Relaxed structures: Ti3Ga

In Ti3Ga, one Ga atom in 6 was replaced by Al, In or Pb. All runs used one cell of 24 atoms, in which the atoms and the lattice relaxed.

Al substituting for Ga in Ti3Ga (P63/mmc), 1 in 6, relaxed in r2SCAN (our DFT code):
{"group": "R32", "cell": {"a": 9.869, "c": 13.85}, "sites": [["Al", "3a", 0, 0, 0], ["Ga", "6c", 0, 0, 0.3334], ["Ga", "9e", 0, 0.6667, 0.5], ["Ti", "9d", 0, 0.5041, 0], ["Ti", "9e", 0, 0.1628, 0.5], ["Ti", "18f", 0.0004, 0.5037, 0.3336], ["Ti", "18f", 0.0005, 0.1634, 0.1667]]}

Al substituting for Ga in Ti3Ga (P63/mmc), 1 in 6, relaxed in PBEsol (VASP):
{"group": "R32", "cell": {"a": 9.748, "c": 13.77}, "sites": [["Al", "3b", 0, 0, 0.5], ["Ga", "6c", 0, 0, 0.1669], ["Ga", "9d", 0, 0.6668, 0], ["Ti", "9d", 0, 0.163, 0], ["Ti", "9e", 0, 0.5024, 0.5], ["Ti", "18f", 0.0006, 0.164, 0.6661], ["Ti", "18f", 0.0011, 0.5043, 0.8338]]}

Al substituting for Ga in Ti3Ga (P63/mmc), 1 in 6, relaxed in r2SCAN+rVV10 (our DFT code):
{"group": "R32", "cell": {"a": 9.843, "c": 13.814}, "sites": [["Al", "3a", 0, 0, 0], ["Ga", "6c", 0, 0, 0.3333], ["Ga", "9e", 0, 0.6667, 0.5], ["Ti", "9d", 0, 0.5036, 0], ["Ti", "9e", 0, 0.1626, 0.5], ["Ti", "18f", 0.0004, 0.1635, 0.1666], ["Ti", "18f", 0.0006, 0.5041, 0.3334]]}

In substituting for Ga in Ti3Ga (P63/mmc), 1 in 6, relaxed in r2SCAN (our DFT code):
{"group": "R32", "cell": {"a": 9.913, "c": 13.937}, "sites": [["Ga", "6c", 0, 0, 0.1667], ["Ga", "9d", 0, 0.6659, 0], ["In", "3b", 0, 0, 0.5], ["Ti", "9d", 0, 0.1614, 0], ["Ti", "9e", 0, 0.5037, 0.5], ["Ti", "18f", 0.0002, 0.1664, 0.6694], ["Ti", "18f", 0.0054, 0.5061, 0.8326]]}

In substituting for Ga in Ti3Ga (P63/mmc), 1 in 6, relaxed in PBEsol (VASP):
{"group": "R32", "cell": {"a": 9.796, "c": 13.831}, "sites": [["Ga", "6c", 0, 0, 0.1668], ["Ga", "9d", 0, 0.666, 0], ["In", "3b", 0, 0, 0.5], ["Ti", "9d", 0, 0.1616, 0], ["Ti", "9e", 0, 0.5036, 0.5], ["Ti", "18f", 0.0003, 0.1666, 0.6694], ["Ti", "18f", 0.0056, 0.5061, 0.8326]]}

In substituting for Ga in Ti3Ga (P63/mmc), 1 in 6, relaxed in r2SCAN+rVV10 (our DFT code):
{"group": "R32", "cell": {"a": 9.884, "c": 13.898}, "sites": [["Ga", "6c", 0, 0, 0.1667], ["Ga", "9d", 0, 0.6659, 0], ["In", "3b", 0, 0, 0.5], ["Ti", "9d", 0, 0.1614, 0], ["Ti", "9e", 0, 0.5036, 0.5], ["Ti", "18f", 0.0002, 0.1664, 0.6693], ["Ti", "18f", 0.0053, 0.5061, 0.8326]]}

Pb substituting for Ga in Ti3Ga (P63/mmc), 1 in 6, relaxed in r2SCAN (our DFT code):
{"group": "R32", "cell": {"a": 9.924, "c": 13.969}, "sites": [["Ga", "6c", 0, 0, 0.3336], ["Ga", "9e", 0, 0.666, 0.5], ["Pb", "3a", 0, 0, 0], ["Ti", "9d", 0, 0.5043, 0], ["Ti", "9e", 0, 0.1607, 0.5], ["Ti", "18f", 0, 0.1663, 0.8294], ["Ti", "18f", 0.0072, 0.5069, 0.3324]]}

Pb substituting for Ga in Ti3Ga (P63/mmc), 1 in 6, relaxed in PBEsol (VASP):
{"group": "R32", "cell": {"a": 9.812, "c": 13.869}, "sites": [["Ga", "6c", 0, 0, 0.3333], ["Ga", "9e", 0, 0.6658, 0.5], ["Pb", "3a", 0, 0, 0], ["Ti", "9d", 0, 0.5039, 0], ["Ti", "9e", 0, 0.161, 0.5], ["Ti", "18f", 0.0001, 0.1672, 0.1705], ["Ti", "18f", 0.0075, 0.5063, 0.3323]]}

Pb substituting for Ga in Ti3Ga (P63/mmc), 1 in 6, relaxed in r2SCAN+rVV10 (our DFT code):
{"group": "R32", "cell": {"a": 9.896, "c": 13.932}, "sites": [["Ga", "6c", 0, 0, 0.3336], ["Ga", "9e", 0, 0.6659, 0.5], ["Pb", "3a", 0, 0, 0], ["Ti", "9d", 0, 0.5043, 0], ["Ti", "9e", 0, 0.1607, 0.5], ["Ti", "18f", 0, 0.1663, 0.8295], ["Ti", "18f", 0.0071, 0.5068, 0.3324]]}
